Relaxed structures: Co2FeSi

In Co2FeSi, every Fe atom was replaced by V or Cr. Each began in the structure of Co2FeSi, and the atoms and the lattice relaxed within its symmetry.

Co2CrSi (Fm-3m), spin-polarized, relaxed in PBE (VASP):
{"group": "Fm-3m", "cell": {"a": 5.632}, "sites": [["Co", "8c", 0.25, 0.25, 0.25], ["Cr", "4a", 0, 0, 0], ["Si", "4b", 0, 0, 0.5]]}

Co2VSi (Fm-3m), held on the lattice of Co2FeSi, spin-polarized, relaxed in PBE (VASP):
{"group": "Fm-3m", "cell": {"a": 5.62}, "sites": [["Co", "8c", 0.25, 0.25, 0.25], ["Si", "4b", 0, 0, 0.5], ["V", "4a", 0, 0, 0]]}
